CaMgIn2 (Fm-3m)

The starting structure is a calculated one from the Alexandria database (agm002160297).

Structure relaxed by r2SCAN in the program VASP. Relaxed separately: the hybrid HSE06 (VASP), PBEsol (Quantum ESPRESSO) and the machine-learned potential SevenNet-0.

Computing times, on virtual CPUs of a shared Intel Xeon server
Method | k-points | One run
r2SCAN (VASP) | 7×7×7 | not given
r2SCAN (GPAW) | 7×7×7 | 77 s on 2 CPUs
PBEsol (Quantum ESPRESSO) | 7×7×7 | not given
TPSS (VASP) | 7×7×7 | not given
B1WC (VASP) | 3×3×3 | not given
HSE06 (VASP) | 3×3×3 | not given
SevenNet-0 | n/a | 1.3 s on 1 CPU
One run is the wall time to compute the 4-atom cell from scratch, at fixed geometry with those k-points, plus any analysis of its bands, orbitals and charges, which differs between methods. Semilocal runs correct the energies, forces and stresses of B1WC (VASP) and HSE06 (VASP) for a coarse k-mesh, and a single run's time leaves them out.

The crystal is cubic, Fm-3m (No. 225), with a = 7.391 Å. Its sites are Mg 4b (0, 0, 1/2); Ca 4a (0, 0, 0); In 8c (1/4, 1/4, 1/4).

Property | r2SCAN | HSE06 | PBEsol | SevenNet-0
Formation energy (eV/atom) | −0.380 | −0.331 | −0.348 | −0.309
Volume per atom (Å³) | 25.23 | 25.55 | 24.50 | 26.02
Bulk modulus (GPa) | n/a | n/a | 42 | 35
Shear modulus (GPa) | n/a | n/a | 21 | 5
Debye temperature from elasticity (K) | n/a | n/a | 234 | 113
Highest TO phonon at Γ (cm⁻¹) | n/a | n/a | 183 | 160

It has no band gap in r2SCAN. It has none in HSE06 either.

At 0 K, PBEsol finds no imaginary vibration at the zone centre, though SevenNet-0 finds a vibration that is very soft or unstable.